Crystal record: Zn4Hf3SnO12 (P-1)

Zn4Hf3SnO12 was derived from SrHfO3 (Pnma) by replacing Sr by Zn, then replacing 25% of the Hf by Sn in an ordered pattern.

How was it computed?
Structure relaxed by r2SCAN in a DFT program. Also run on that structure: the hybrid HSE06. Relaxed separately: PBEsol.

Computing times, on virtual CPUs of a shared AMD EPYC server
Method | k-points | One run
r2SCAN | 4×3×4 | 84 s on 1 CPU
PBEsol | 4×3×4 | 55 s on 1 CPU
r2SCAN+D3(BJ) | 4×3×4 | 56 s on 1 CPU
HSE06 | 2×2×2 | 81 s on 1 CPU
One run is the wall time to compute the 20-atom cell from scratch, at fixed geometry with those k-points, plus any analysis of its bands, orbitals and charges, which differs between methods.

Where are the atoms?
The crystal is triclinic (P-1). Its primitive cell in POSCAR format:
Zn4Hf3SnO12
1.0
5.3815 0.0134 0.0047
0.0195 7.8451 -0.0064
0.0046 -0.0043 5.3126
O Zn Sn Hf
12 4 1 3
Direct
0.4122 0.25 0.6244
0.5878 0.75 0.3756
0.0898 0.7516 0.1268
0.9102 0.2484 0.8732
0.1687 0.57 0.6653
0.8313 0.43 0.3347
0.3304 0.4295 0.1652
0.6696 0.5705 0.8348
0.6739 0.9314 0.8339
0.3261 0.0686 0.1661
0.8287 0.0698 0.3302
0.1713 0.9302 0.6698
0.0274 0.2483 0.5072
0.9726 0.7517 0.4928
0.4742 0.7523 0.0098
0.5258 0.2477 0.9902
0 0 0
0.5 0 0.5
0.5 0.5 0.5
0 0.5 0

What does the calculation predict?
Band gap (eV): r2SCAN gives 3.21, HSE06 gives 4.27, PBEsol gives 2.50
Formation energy (eV/atom): r2SCAN gives −2.537, PBEsol gives −2.341
Volume per atom (Å³): r2SCAN gives 11.21, PBEsol gives 11.16
Bulk modulus (GPa): PBEsol gives 187

In r2SCAN the gap is direct; the valence edge is mainly O p; the conduction edge is mainly Zn s and O s.

What is known of its stability?
At 0 K, r2SCAN finds it unstable, with imaginary vibration at the zone centre (down to 33i cm⁻¹).